Relaxed structures: IrCuAl2

In IrCuAl2, one Al atom in 24 (14-fold site) was replaced by Zn, Ga or Ge. All runs used one cell of 48 atoms, in which the atoms and the lattice relaxed.

Zn substituting for Al (14-fold site) in IrCuAl2 (Cmme), 1 in 24, relaxed in r2SCAN:
{"group": "Cmm2", "cell": {"a": 8.061, "b": 15.235, "c": 10.383}, "sites": [["Al", "2a", 0, 0, 0.4149], ["Al", "2a", 0, 0, 0.914], ["Al", "2b", 0, 0.5, 0.0866], ["Al", "4c", 0.25, 0.25, 0.2501], ["Al", "4c", 0.25, 0.25, 0.7508], ["Al", "4e", 0, 0.1658, 0.5852], ["Al", "4e", 0, 0.1665, 0.0854], ["Al", "4e", 0, 0.3334, 0.9138], ["Al", "4e", 0, 0.334, 0.4148], ["Al", "8f", 0.2473, 0.4167, 0.7489], ["Al", "8f", 0.25, 0.0833, 0.2505], ["Cu", "4c", 0.25, 0.25, 0.0002], ["Cu", "4c", 0.25, 0.25, 0.4999], ["Cu", "8f", 0.2495, 0.4165, 0.4998], ["Cu", "8f", 0.25, 0.0834, 0], ["Ir", "2a", 0, 0, 0.1603], ["Ir", "2a", 0, 0, 0.6607], ["Ir", "2b", 0, 0.5, 0.3364], ["Ir", "2b", 0, 0.5, 0.8435], ["Ir", "4e", 0, 0.166, 0.84], ["Ir", "4e", 0, 0.1669, 0.339], ["Ir", "4e", 0, 0.3296, 0.6607], ["Ir", "4e", 0, 0.3329, 0.1601], ["Zn", "2b", 0, 0.5, 0.5872]]}

Zn substituting for Al (14-fold site) in IrCuAl2 (Cmme), 1 in 24, relaxed in PBEsol:
{"group": "Cmm2", "cell": {"a": 8.049, "b": 15.213, "c": 10.37}, "sites": [["Al", "2a", 0, 0, 0.4151], ["Al", "2a", 0, 0, 0.914], ["Al", "2b", 0, 0.5, 0.0866], ["Al", "4c", 0.25, 0.25, 0.2502], ["Al", "4c", 0.25, 0.25, 0.7509], ["Al", "4e", 0, 0.1658, 0.585], ["Al", "4e", 0, 0.1664, 0.0853], ["Al", "4e", 0, 0.3334, 0.9139], ["Al", "4e", 0, 0.3341, 0.4151], ["Al", "8f", 0.2471, 0.4167, 0.7486], ["Al", "8f", 0.25, 0.0833, 0.2504], ["Cu", "4c", 0.25, 0.25, 0.0002], ["Cu", "4c", 0.25, 0.25, 0.5], ["Cu", "8f", 0.2494, 0.4166, 0.4998], ["Cu", "8f", 0.25, 0.0834, 0.9999], ["Ir", "2a", 0, 0, 0.1601], ["Ir", "2a", 0, 0, 0.6606], ["Ir", "2b", 0, 0.5, 0.3369], ["Ir", "2b", 0, 0.5, 0.8436], ["Ir", "4e", 0, 0.166, 0.84], ["Ir", "4e", 0, 0.1669, 0.3392], ["Ir", "4e", 0, 0.3295, 0.6606], ["Ir", "4e", 0, 0.3329, 0.16], ["Zn", "2b", 0, 0.5, 0.5875]]}

Zn substituting for Al (14-fold site) in IrCuAl2 (Cmme), 1 in 24, relaxed in HSE06:
{"group": "Cmm2", "cell": {"a": 8.093, "b": 15.225, "c": 10.374}, "sites": [["Al", "2a", 0, 0, 0.4154], ["Al", "2a", 0, 0, 0.9146], ["Al", "2b", 0, 0.5, 0.0858], ["Al", "4c", 0.25, 0.25, 0.2503], ["Al", "4c", 0.25, 0.25, 0.751], ["Al", "4e", 0, 0.166, 0.5846], ["Al", "4e", 0, 0.1664, 0.0849], ["Al", "4e", 0, 0.3334, 0.9146], ["Al", "4e", 0, 0.3343, 0.4156], ["Al", "8f", 0.2473, 0.4167, 0.749], ["Al", "8f", 0.25, 0.0833, 0.2502], ["Cu", "4c", 0.25, 0.25, 0.0003], ["Cu", "4c", 0.25, 0.25, 0.5001], ["Cu", "8f", 0.2499, 0.0834, 0.9999], ["Cu", "8f", 0.2499, 0.4165, 0.4996], ["Ir", "2a", 0, 0, 0.161], ["Ir", "2a", 0, 0, 0.6613], ["Ir", "2b", 0, 0.5, 0.3345], ["Ir", "2b", 0, 0.5, 0.8429], ["Ir", "4e", 0, 0.1659, 0.8393], ["Ir", "4e", 0, 0.1669, 0.3383], ["Ir", "4e", 0, 0.3293, 0.6619], ["Ir", "4e", 0, 0.3327, 0.1609], ["Zn", "2b", 0, 0.5, 0.5864]]}

Ga substituting for Al (14-fold site) in IrCuAl2 (Cmme), 1 in 24, relaxed in r2SCAN:
{"group": "Cmm2", "cell": {"a": 8.055, "b": 15.23, "c": 10.408}, "sites": [["Al", "2a", 0, 0, 0.414], ["Al", "2a", 0, 0, 0.914], ["Al", "2b", 0, 0.5, 0.0864], ["Al", "4c", 0.25, 0.25, 0.2496], ["Al", "4c", 0.25, 0.25, 0.7499], ["Al", "4e", 0, 0.1664, 0.5862], ["Al", "4e", 0, 0.1667, 0.0863], ["Al", "4e", 0, 0.3324, 0.4129], ["Al", "4e", 0, 0.3335, 0.9135], ["Al", "8f", 0.2499, 0.4167, 0.2501], ["Al", "8f", 0.25, 0.0835, 0.7505], ["Cu", "4c", 0.25, 0.25, 0.4997], ["Cu", "4c", 0.25, 0.25, 0.9998], ["Cu", "8f", 0.2498, 0.0837, 0.5002], ["Cu", "8f", 0.2499, 0.0834, 0.0003], ["Ga", "2b", 0, 0.5, 0.5856], ["Ir", "2a", 0, 0, 0.1595], ["Ir", "2a", 0, 0, 0.66], ["Ir", "2b", 0, 0.5, 0.3399], ["Ir", "2b", 0, 0.5, 0.8414], ["Ir", "4e", 0, 0.1663, 0.3401], ["Ir", "4e", 0, 0.1669, 0.8406], ["Ir", "4e", 0, 0.3322, 0.6595], ["Ir", "4e", 0, 0.3333, 0.1594]]}

Ga substituting for Al (14-fold site) in IrCuAl2 (Cmme), 1 in 24, relaxed in PBEsol:
{"group": "Cmm2", "cell": {"a": 8.04, "b": 15.213, "c": 10.397}, "sites": [["Al", "2a", 0, 0, 0.4141], ["Al", "2a", 0, 0, 0.914], ["Al", "2b", 0, 0.5, 0.0864], ["Al", "4c", 0.25, 0.25, 0.2497], ["Al", "4c", 0.25, 0.25, 0.7499], ["Al", "4e", 0, 0.1664, 0.5861], ["Al", "4e", 0, 0.1667, 0.0862], ["Al", "4e", 0, 0.3325, 0.4131], ["Al", "4e", 0, 0.3335, 0.9136], ["Al", "8f", 0.2499, 0.4167, 0.2501], ["Al", "8f", 0.2499, 0.4165, 0.7504], ["Cu", "4c", 0.25, 0.25, 0.4998], ["Cu", "4c", 0.25, 0.25, 0.9998], ["Cu", "8f", 0.2498, 0.0836, 0.5002], ["Cu", "8f", 0.2499, 0.0834, 0.0002], ["Ga", "2b", 0, 0.5, 0.5857], ["Ir", "2a", 0, 0, 0.1593], ["Ir", "2a", 0, 0, 0.6598], ["Ir", "2b", 0, 0.5, 0.3401], ["Ir", "2b", 0, 0.5, 0.8416], ["Ir", "4e", 0, 0.1663, 0.3403], ["Ir", "4e", 0, 0.1668, 0.8408], ["Ir", "4e", 0, 0.3322, 0.6593], ["Ir", "4e", 0, 0.3333, 0.1592]]}

Ga substituting for Al (14-fold site) in IrCuAl2 (Cmme), 1 in 24, relaxed in HSE06:
{"group": "Cmm2", "cell": {"a": 8.093, "b": 15.205, "c": 10.396}, "sites": [["Al", "2a", 0, 0, 0.4151], ["Al", "2a", 0, 0, 0.915], ["Al", "2b", 0, 0.5, 0.0852], ["Al", "4c", 0.25, 0.25, 0.2497], ["Al", "4c", 0.25, 0.25, 0.75], ["Al", "4e", 0, 0.1664, 0.5851], ["Al", "4e", 0, 0.1667, 0.0851], ["Al", "4e", 0, 0.3324, 0.4143], ["Al", "4e", 0, 0.3335, 0.9147], ["Al", "8f", 0.25, 0.4167, 0.25], ["Al", "8f", 0.25, 0.4165, 0.7504], ["Cu", "4c", 0.25, 0.25, 0.4998], ["Cu", "4c", 0.25, 0.25, 0.9999], ["Cu", "8f", 0.2495, 0.0837, 0.5001], ["Cu", "8f", 0.2499, 0.0834, 0.0002], ["Ga", "2b", 0, 0.5, 0.5846], ["Ir", "2a", 0, 0, 0.1607], ["Ir", "2a", 0, 0, 0.6612], ["Ir", "2b", 0, 0.5, 0.3384], ["Ir", "2b", 0, 0.5, 0.8401], ["Ir", "4e", 0, 0.1664, 0.3388], ["Ir", "4e", 0, 0.1668, 0.8395], ["Ir", "4e", 0, 0.3319, 0.6608], ["Ir", "4e", 0, 0.3334, 0.1607]]}

Ge substituting for Al (14-fold site) in IrCuAl2 (Cmme), 1 in 24, relaxed in r2SCAN:
{"group": "Cmm2", "cell": {"a": 8.04, "b": 15.258, "c": 10.428}, "sites": [["Al", "2a", 0, 0, 0.4133], ["Al", "2a", 0, 0, 0.9139], ["Al", "2b", 0, 0.5, 0.0873], ["Al", "4c", 0.25, 0.25, 0.2488], ["Al", "4c", 0.25, 0.25, 0.749], ["Al", "4e", 0, 0.1667, 0.0871], ["Al", "4e", 0, 0.1668, 0.5875], ["Al", "4e", 0, 0.3309, 0.4101], ["Al", "4e", 0, 0.3334, 0.9126], ["Al", "8f", 0.2482, 0.0835, 0.752], ["Al", "8f", 0.2494, 0.4166, 0.2498], ["Cu", "4c", 0.25, 0.25, 0.499], ["Cu", "4c", 0.25, 0.25, 0.9991], ["Cu", "8f", 0.2496, 0.0838, 0.501], ["Cu", "8f", 0.2499, 0.4166, 0.0008], ["Ge", "2b", 0, 0.5, 0.5851], ["Ir", "2a", 0, 0, 0.1588], ["Ir", "2a", 0, 0, 0.6592], ["Ir", "2b", 0, 0.5, 0.3434], ["Ir", "2b", 0, 0.5, 0.8412], ["Ir", "4e", 0, 0.1656, 0.3415], ["Ir", "4e", 0, 0.1671, 0.8416], ["Ir", "4e", 0, 0.3331, 0.1577], ["Ir", "4e", 0, 0.3342, 0.6575]]}

Ge substituting for Al (14-fold site) in IrCuAl2 (Cmme), 1 in 24, relaxed in PBEsol:
{"group": "Cmm2", "cell": {"a": 8.023, "b": 15.243, "c": 10.418}, "sites": [["Al", "2a", 0, 0, 0.4133], ["Al", "2a", 0, 0, 0.914], ["Al", "2b", 0, 0.5, 0.0873], ["Al", "4c", 0.25, 0.25, 0.2489], ["Al", "4c", 0.25, 0.25, 0.7492], ["Al", "4e", 0, 0.1667, 0.087], ["Al", "4e", 0, 0.1668, 0.5874], ["Al", "4e", 0, 0.3312, 0.4104], ["Al", "4e", 0, 0.3333, 0.9127], ["Al", "8f", 0.2485, 0.0835, 0.7518], ["Al", "8f", 0.2494, 0.4166, 0.2498], ["Cu", "4c", 0.25, 0.25, 0.4991], ["Cu", "4c", 0.25, 0.25, 0.9991], ["Cu", "8f", 0.2497, 0.0837, 0.501], ["Cu", "8f", 0.2498, 0.4166, 0.0007], ["Ge", "2b", 0, 0.5, 0.5851], ["Ir", "2a", 0, 0, 0.1587], ["Ir", "2a", 0, 0, 0.6589], ["Ir", "2b", 0, 0.5, 0.3432], ["Ir", "2b", 0, 0.5, 0.8416], ["Ir", "4e", 0, 0.1656, 0.3417], ["Ir", "4e", 0, 0.167, 0.8418], ["Ir", "4e", 0, 0.3331, 0.1575], ["Ir", "4e", 0, 0.334, 0.6574]]}

Ge substituting for Al (14-fold site) in IrCuAl2 (Cmme), 1 in 24, relaxed in HSE06:
{"group": "Cmm2", "cell": {"a": 8.079, "b": 15.24, "c": 10.407}, "sites": [["Al", "2a", 0, 0, 0.4139], ["Al", "2a", 0, 0, 0.9147], ["Al", "2b", 0, 0.5, 0.0865], ["Al", "4c", 0.25, 0.25, 0.249], ["Al", "4c", 0.25, 0.25, 0.7492], ["Al", "4e", 0, 0.1667, 0.0863], ["Al", "4e", 0, 0.1668, 0.5866], ["Al", "4e", 0, 0.3308, 0.4112], ["Al", "4e", 0, 0.3334, 0.9136], ["Al", "8f", 0.2482, 0.0835, 0.7517], ["Al", "8f", 0.2495, 0.4167, 0.2498], ["Cu", "4c", 0.25, 0.25, 0.4991], ["Cu", "4c", 0.25, 0.25, 0.9991], ["Cu", "8f", 0.2494, 0.0837, 0.5011], ["Cu", "8f", 0.2499, 0.4166, 0.0006], ["Ge", "2b", 0, 0.5, 0.5846], ["Ir", "2a", 0, 0, 0.1593], ["Ir", "2a", 0, 0, 0.6604], ["Ir", "2b", 0, 0.5, 0.3434], ["Ir", "2b", 0, 0.5, 0.8398], ["Ir", "4e", 0, 0.1656, 0.3407], ["Ir", "4e", 0, 0.1672, 0.8405], ["Ir", "4e", 0, 0.3332, 0.1587], ["Ir", "4e", 0, 0.3342, 0.6583]]}
